Orthorhombic MnRuPtPd from first principles

MnRuPtPd was built from MnFePtNi (Pmmm; itself made from Fe3Pt by substitution) by replacing Ni by Pd, then replacing Fe by Ru.

The geometry is from PBE (GPAW, 650 eV cutoff) under symmetry constraints. Values from the machine-learned potential MACE-MPA-0 and LDA (VASP) follow a separate relaxation.

Computing times, on virtual CPUs of a shared server
Method | k-points | One run
PBE (GPAW) | 10×11×10 | 2.8 min on 8 CPUs
LDA (VASP) | 10×11×10 | not given
MACE-MPA-0 | n/a | under 1 s on 1 CPU
One run is the wall time to compute the 4-atom cell from scratch, at fixed geometry with those k-points, plus any analysis of its bands, orbitals and charges, which differs between methods.

The density of states is a broadened average over interpolated bands, and can be 20% or more from the value at the Fermi level itself. The formation energy's elemental references include antiferromagnetic fcc Mn. The Fermi velocity is from interpolated bands, which at times puts it 10 to 20% too low. Bulk MnRuPtPd was computed with parallel spins. At its relaxed geometry under PBE, one antiparallel start ends about 15 meV per magnetic atom lower, so the moment, gap and stability given are not the ground state's.

data_MnRuPtPd
_symmetry_space_group_name_H-M 'Pmmm'
_symmetry_Int_Tables_number 47
_cell_length_a 3.838
_cell_length_b 3.851
_cell_length_c 3.903
_cell_angle_alpha 90
_cell_angle_beta 90
_cell_angle_gamma 90
loop_
_atom_site_label
_atom_site_fract_x
_atom_site_fract_y
_atom_site_fract_z
Mn1 0 0.5 0
Ru1 0.5 0 0
Pd1 0 0 0.5
Pt1 0.5 0.5 0.5

At 0 K, MACE-MPA-0 finds no imaginary vibration in a supercell of 32 atoms.

Property | PBE | MACE-MPA-0 | LDA
Formation energy (eV/atom) | −0.043 | −0.085 | 0.041
Spin moment per atom (μB) | 0.71 | n/a | 0.68
Volume per atom (Å³) | 14.42 | 14.68 | 13.42
Bulk modulus (GPa) | n/a | 199 | n/a
Density of states at E_F (states/eV per atom) | 1.11 | n/a | 1.03
Mean Fermi velocity (10⁵ m/s) | 3.3 | n/a | 3.5

It has no band gap in PBE.